Relaxed structures: GeHf3O8

One point defect at a time was put into GeHf3O8: Hf vacancy (site 1 of 2); Ge-on-Hf antisite (site 1 of 2); Hf vacancy (site 2 of 2). The perfect cell has 24 atoms. Its lattice was held, and the atoms relaxed.

A neutral Hf vacancy (site 1 of 2) in GeHf3O8 (P-4m2), 24-atom cell, spin-polarized, relaxed in PBEsol (VASP):
{"group": "I-42m", "cell": {"a": 8.687, "c": 17.385}, "sites": [["Ge", "4d", 0, 0.5, 0.25], ["Hf", "2a", 0, 0, 0], ["Hf", "8i", 0.2447, 0.2447, 0.3677], ["O", "8i", 0.1104, 0.1104, 0.4289], ["O", "8i", 0.1304, 0.1304, 0.9363], ["O", "16j", 0.1126, 0.3769, 0.3065]]}

A neutral Ge-on-Hf antisite (site 1 of 2) in GeHf3O8 (P-4m2), 24-atom cell, relaxed in PBEsol (VASP):
{"group": "I-42m", "cell": {"a": 8.687, "c": 17.385}, "sites": [["Ge", "2b", 0, 0, 0.5], ["Ge", "4d", 0, 0.5, 0.25], ["Hf", "2a", 0, 0, 0], ["Hf", "8i", 0.2406, 0.2406, 0.3707], ["O", "8i", 0.1158, 0.1158, 0.4399], ["O", "8i", 0.1295, 0.1295, 0.9346], ["O", "16j", 0.1109, 0.3744, 0.3078]]}

A neutral Hf vacancy (site 2 of 2) in GeHf3O8 (P-4m2), 24-atom cell, spin-polarized, relaxed in PBEsol (VASP):
{"group": "Fmm2", "cell": {"a": 12.285, "b": 12.285, "c": 17.385}, "sites": [["Ge", "8c", 0, 0.2438, 0.4974], ["Hf", "4a", 0, 0, 0.622], ["Hf", "8b", 0.25, 0.25, 0.3775], ["Hf", "8d", 0.225, 0, 0.2431], ["O", "8c", 0, 0.1219, 0.5528], ["O", "8c", 0, 0.1504, 0.0639], ["O", "8d", 0.0543, 0, 0.2236], ["O", "8d", 0.1426, 0, 0.6795], ["O", "16e", 0.1172, 0.2446, 0.4372], ["O", "16e", 0.2459, 0.1226, 0.3094]]}
